Relaxed structures: KLaF4

In KLaF4, one K atom in 4 was replaced by Na or Ca. All runs used one cell of 24 atoms, in which the atoms and the lattice relaxed.

KLaF4 (Pmn21), relaxed in PBEsol (VASP):
{"group": "Pmn2_1", "cell": {"a": 3.819, "b": 6.87, "c": 7.347}, "sites": [["F", "2a", 0, 0.1997, 0.1343], ["F", "2a", 0, 0.3546, 0.5954], ["F", "2a", 0, 0.8534, 0.3203], ["F", "2a", 0, 0.8823, 0.921], ["K", "2a", 0, 0.4964, 0.9123], ["La", "2a", 0, 0.0215, 0.6166]]}

Na substituting for K in KLaF4 (Pmn21), 1 in 4, relaxed in PBEsol (VASP):
24
Lattice="7.624 0 0 3.812 -6.7552 0.0824 -3.812 0.0877 -7.2875" pbc="T T T"
F -2.002 -2.397 -6.638
F 2.002 -2.397 -6.638
La -1.92 -0.09 -6.458
La 1.92 -0.09 -6.458
F 3.812 -5.281 -6.316
F 0 -5.317 -6.207
F 0 -0.969 -4.997
F 3.812 -0.929 -4.957
K 1.876 -3.3 -4.251
K 5.748 -3.3 -4.251
F 1.888 -5.882 -4.151
F 5.736 -5.882 -4.151
F 3.812 -4.315 -2.95
La 3.812 -6.591 -2.722
La 7.624 -6.513 -2.687
F 1.936 -1.286 -2.688
F 5.688 -1.286 -2.688
F 7.624 -4.2 -2.609
F 5.658 -5.737 -1.213
F 9.59 -5.737 -1.213
K 3.812 -3.438 -0.616
F 7.624 -0.87 -0.598
F 3.812 -0.822 -0.586
Na 7.624 -3.38 -0.417

Ca substituting for K in KLaF4 (Pmn21), 1 in 4, spin-polarized, relaxed in PBEsol (VASP):
24
Lattice="7.6578 0 0 3.8289 -6.6485 0.0683 -3.8289 0.0727 -7.3696" pbc="T T T"
F -2.055 -2.479 -6.8
F 2.055 -2.479 -6.8
La -1.913 -0.067 -6.513
La 1.913 -0.067 -6.513
F 3.829 -5.002 -6.426
F 0 -5.219 -6.277
F 0 -1 -5.035
F 3.829 -1.005 -5.029
K 1.872 -3.232 -4.337
K 5.786 -3.232 -4.337
F 1.885 -5.813 -4.192
F 5.773 -5.813 -4.192
F 3.829 -4.199 -3.044
La 3.829 -6.482 -2.762
La 7.658 -6.488 -2.731
F 7.658 -4.061 -2.6
F 1.928 -1.338 -2.627
F 5.729 -1.338 -2.627
F 5.691 -5.571 -1.218
F 9.624 -5.571 -1.218
K 3.829 -3.403 -0.689
F 7.658 -0.928 -0.593
F 3.829 -0.795 -0.56
Ca 7.658 -3.329 -0.498
